Relaxed structures: Lu2C3N6

In Lu2C3N6, one N atom in 18 was replaced by O, Ge or As. All runs used one cell of 33 atoms, in which the atoms and the lattice relaxed.

Lu2C3N6 (R32), relaxed in r2SCAN+rVV10:
{"group": "R32", "cell": {"a": 6.179, "c": 14.95}, "sites": [["C", "9d", 0, 0.2878, 0], ["Lu", "6c", 0, 0, 0.1726], ["N", "18f", 0.0055, 0.4266, 0.5913]]}

Ge substituting for N in Lu2C3N6 (R32), 1 in 18, spin-polarized, relaxed in HSE06:
33
Lattice="-6.2569 0.082 -0.04 3.1992 -5.5412 0.1181 0.0958 -0.2724 14.95" pbc="T T T"
C -1.388 -5.222 0.155
N -0.479 -1.828 1.042
N 1.875 -4.203 1.158
N -1.496 -4.723 1.261
Lu 0.171 -3.553 2.411
Lu -0.325 -0.145 2.57
Ge -3.677 -0.863 3.034
N -0.708 -2.064 3.938
N 1.969 -4.08 4.005
C -3.502 -0.412 4.919
C 1.883 -3.657 5.135
C -1.013 -2.383 5.068
N -3.294 -0.108 6.048
N -1.312 -2.71 6.209
N 1.769 -3.227 6.274
Lu -3.037 -1.982 7.508
Lu 0.077 -3.815 7.707
N -3.642 -0.145 8.813
N -4.338 -3.265 8.945
N -1.251 -2.409 8.935
C -1.269 -1.868 10.031
C -4.024 -0.351 9.956
C -3.91 -3.488 10.066
N -1.336 -1.326 11.115
N -4.385 -0.591 11.091
N -3.456 -3.669 11.178
Lu -2.981 -5.511 12.48
Lu -3.083 -1.847 12.628
N -1.198 -1.403 13.809
N -3.478 -3.71 13.881
N -4.427 -0.45 13.866
C -0.802 -1.776 14.901
C -3.884 -4.026 14.985

Ge substituting for N in Lu2C3N6 (R32), 1 in 18, spin-polarized, relaxed in PBEsol:
33
Lattice="-6.1643 0.0993 0.0013 3.1674 -5.4692 0.0916 -0.0034 -0.2547 14.8979" pbc="T T T"
C -3.882 -3.7 0.069
C -1.327 -5.167 0.203
N -0.429 -1.857 1.05
N 1.878 -4.187 1.154
N -1.437 -4.697 1.337
Lu 0.222 -3.531 2.443
Lu -0.287 -0.177 2.566
Ge -3.57 -0.95 3.02
N -0.677 -2.034 3.913
N 1.978 -4.082 3.984
C -3.519 -0.375 4.86
C -1.042 -2.329 5.044
C 1.833 -3.627 5.107
N -3.368 -0.054 6.017
N 1.659 -3.165 6.234
N -1.39 -2.629 6.185
Lu -3.083 -1.885 7.477
Lu -0.019 -3.737 7.648
N -3.67 -0.094 8.799
N -4.369 -3.146 8.922
N -1.32 -2.345 8.888
C -3.932 -3.383 10.046
C -1.337 -1.803 9.992
C -4.046 -0.299 9.953
N -1.399 -1.262 11.089
N -4.399 -0.537 11.101
N -3.47 -3.58 11.164
Lu -2.994 -5.391 12.46
Lu -3.109 -1.786 12.595
N -1.245 -1.354 13.763
N -3.477 -3.617 13.86
N -4.427 -0.424 13.872
C -0.849 -1.755 14.856

Ge substituting for N in Lu2C3N6 (R32), 1 in 18, spin-polarized, relaxed in r2SCAN:
33
Lattice="-6.2033 0.0903 -0.0252 3.1794 -5.4989 0.115 0.0598 -0.2823 14.9473" pbc="T T T"
C -1.357 -5.162 0.183
N -0.442 -1.844 1.045
N 1.855 -4.206 1.156
N -1.485 -4.678 1.299
Lu 0.19 -3.543 2.438
Lu -0.304 -0.162 2.568
Ge -3.625 -0.896 3.043
N -0.694 -2.054 3.939
N 1.989 -4.07 4.007
C -3.491 -0.409 4.901
C 1.869 -3.637 5.134
C -1.025 -2.372 5.068
N -3.3 -0.106 6.044
N -1.345 -2.695 6.206
N 1.719 -3.196 6.267
Lu -3.044 -1.948 7.512
Lu 0.042 -3.788 7.696
N -3.666 -0.134 8.817
N -4.323 -3.245 8.947
N -1.255 -2.366 8.926
C -1.281 -1.828 10.026
C -4.037 -0.34 9.966
C -3.892 -3.463 10.071
N -1.358 -1.291 11.116
N -4.384 -0.584 11.109
N -3.434 -3.636 11.187
Lu -2.975 -5.456 12.501
Lu -3.083 -1.826 12.632
N -1.198 -1.419 13.805
N -3.498 -3.668 13.893
N -4.397 -0.426 13.886
C -0.803 -1.798 14.9
C -3.896 -4.004 14.997

Ge substituting for N in Lu2C3N6 (R32), 1 in 18, spin-polarized, relaxed in r2SCAN+rVV10:
33
Lattice="-6.1494 0.115 -0.0058 3.1736 -5.4767 0.1086 0.0137 -0.291 14.9312" pbc="T T T"
C -3.907 -3.685 0.071
C -1.304 -5.113 0.21
N -0.414 -1.862 1.045
N 1.863 -4.212 1.155
N -1.444 -4.656 1.336
Lu 0.232 -3.527 2.462
Lu -0.292 -0.18 2.567
Ge -3.564 -0.931 3.023
N -0.681 -2.05 3.943
N 2.021 -4.076 4.013
C -3.49 -0.407 4.876
C 1.86 -3.639 5.134
C -1.035 -2.358 5.066
N -3.334 -0.092 6.023
N -1.375 -2.671 6.201
N 1.669 -3.189 6.257
Lu -3.053 -1.911 7.512
Lu 0 -3.766 7.682
N -3.707 -0.116 8.808
N -1.263 -2.325 8.914
N 1.838 -3.333 8.954
C -1.297 -1.791 10.017
C -4.057 -0.317 9.966
C -3.881 -3.43 10.074
N -1.384 -1.258 11.107
N -4.382 -0.555 11.115
N -3.424 -3.596 11.191
Lu -2.956 -5.398 12.512
Lu -3.088 -1.796 12.63
N -1.198 -1.427 13.788
N -3.508 -3.623 13.898
N -4.371 -0.384 13.895
C -0.812 -1.816 14.884

As substituting for N in Lu2C3N6 (R32), 1 in 18, relaxed in HSE06:
33
Lattice="-6.3011 0.0267 -0.0768 3.1738 -5.5018 0.1145 0.1853 -0.2125 14.9631" pbc="T T T"
N -1.579 -4.696 1.131
N -0.519 -1.746 1.08
N 1.781 -4.159 1.164
Lu 0.031 -3.557 2.398
Lu -0.231 -0.041 2.568
As -3.803 -0.65 3.216
N -0.63 -1.957 3.929
N 1.888 -4.023 3.972
C -3.488 -0.346 4.971
C 1.892 -3.594 5.103
C -0.929 -2.308 5.052
N -3.191 -0.116 6.098
N -4.44 -3.14 6.173
N -1.223 -2.672 6.184
Lu -2.978 -2.005 7.479
Lu 0.164 -3.785 7.698
N -3.566 -0.163 8.805
N -4.296 -3.298 8.899
N -1.199 -2.417 8.927
C -3.98 -0.387 9.933
C -3.876 -3.516 10.024
C -1.22 -1.887 10.026
N -3.431 -3.694 11.14
N -1.286 -1.358 11.118
N -4.37 -0.65 11.054
Lu -3.008 -5.543 12.434
Lu -3.052 -1.876 12.601
N -3.512 -3.737 13.844
N -1.187 -1.394 13.834
N -4.419 -0.488 13.796
C -0.773 -1.698 14.939
C -1.294 -5.45 15.012
C 2.372 -4.043 15.03

As substituting for N in Lu2C3N6 (R32), 1 in 18, relaxed in PBEsol:
33
Lattice="-6.2101 0.0299 -0.0619 3.1309 -5.4263 0.1056 0.1471 -0.2059 14.9562" pbc="T T T"
C -1.451 -5.17 0.068
N -0.498 -1.75 1.09
N -1.551 -4.639 1.168
N 1.763 -4.112 1.172
Lu 0.045 -3.526 2.42
Lu -0.217 -0.059 2.564
As -3.716 -0.714 3.203
N -0.606 -1.925 3.918
N 1.861 -3.995 3.959
C -0.929 -2.273 5.047
C -3.444 -0.364 4.953
C 1.849 -3.553 5.096
N -3.182 -0.091 6.098
N 1.804 -3.111 6.245
N -1.245 -2.629 6.184
Lu -2.969 -1.947 7.474
Lu 0.125 -3.726 7.679
N -3.538 -0.139 8.805
N -4.276 -3.217 8.894
N -1.218 -2.377 8.911
C -3.951 -0.366 9.942
C -3.851 -3.443 10.025
C -1.237 -1.845 10.019
N -3.402 -3.629 11.15
N -1.3 -1.314 11.122
N -4.341 -0.628 11.074
Lu -2.99 -5.449 12.441
Lu -3.035 -1.836 12.592
N -3.474 -3.666 13.845
N -1.2 -1.356 13.824
N -4.383 -0.481 13.805
C -0.787 -1.676 14.935
C 2.317 -3.983 15.023

As substituting for N in Lu2C3N6 (R32), 1 in 18, relaxed in r2SCAN:
33
Lattice="-6.2486 0.0275 -0.0731 3.1481 -5.4587 0.1174 0.1747 -0.2237 14.9774" pbc="T T T"
C -1.462 -5.178 0.064
N -0.498 -1.747 1.086
N -1.574 -4.643 1.153
N 1.754 -4.141 1.17
Lu 0.033 -3.536 2.42
Lu -0.224 -0.048 2.568
As -3.759 -0.676 3.223
N -0.627 -1.94 3.935
N 1.885 -3.997 3.975
C -3.449 -0.366 4.97
C 1.877 -3.566 5.11
C -0.933 -2.303 5.058
N -3.154 -0.125 6.104
N -4.416 -3.107 6.184
N -1.232 -2.678 6.188
Lu -2.961 -1.989 7.491
Lu 0.153 -3.767 7.701
N -3.567 -0.164 8.812
N -4.26 -3.296 8.906
N -1.182 -2.385 8.928
C -3.973 -0.391 9.946
C -3.839 -3.506 10.035
C -1.211 -1.858 10.033
N -1.288 -1.333 11.131
N -4.352 -0.658 11.073
N -3.392 -3.673 11.157
Lu -2.991 -5.501 12.462
Lu -3.034 -1.865 12.61
N -1.177 -1.408 13.846
N -4.376 -0.473 13.815
N -3.514 -3.704 13.861
C 2.324 -4.021 15.047
C -0.764 -1.712 14.955

As substituting for N in Lu2C3N6 (R32), 1 in 18, relaxed in r2SCAN+rVV10:
33
Lattice="-6.1951 0.0399 -0.065 3.132 -5.4351 0.1159 0.1543 -0.2299 14.9744" pbc="T T T"
C -1.427 -5.125 0.074
N -0.472 -1.75 1.089
N -1.552 -4.602 1.167
N 1.747 -4.136 1.173
Lu 0.05 -3.519 2.44
Lu -0.216 -0.054 2.569
As -3.701 -0.702 3.204
N -0.616 -1.927 3.945
N 1.892 -3.985 3.979
C -3.419 -0.379 4.956
C 1.864 -3.555 5.114
C -0.935 -2.296 5.063
N -3.146 -0.123 6.092
N -1.245 -2.674 6.188
N 1.799 -3.121 6.258
Lu -2.952 -1.969 7.497
Lu 0.132 -3.754 7.698
N -3.586 -0.158 8.805
N -4.229 -3.291 8.908
N -1.171 -2.352 8.925
C -3.975 -0.386 9.945
C -3.809 -3.491 10.039
C -1.209 -1.829 10.032
N -1.295 -1.309 11.13
N -4.337 -0.652 11.078
N -3.364 -3.647 11.163
Lu -2.968 -5.459 12.477
Lu -3.023 -1.847 12.613
N -1.165 -1.42 13.843
N -4.334 -0.439 13.819
N -3.516 -3.672 13.866
C 2.282 -4.011 15.046
C -0.756 -1.724 14.954
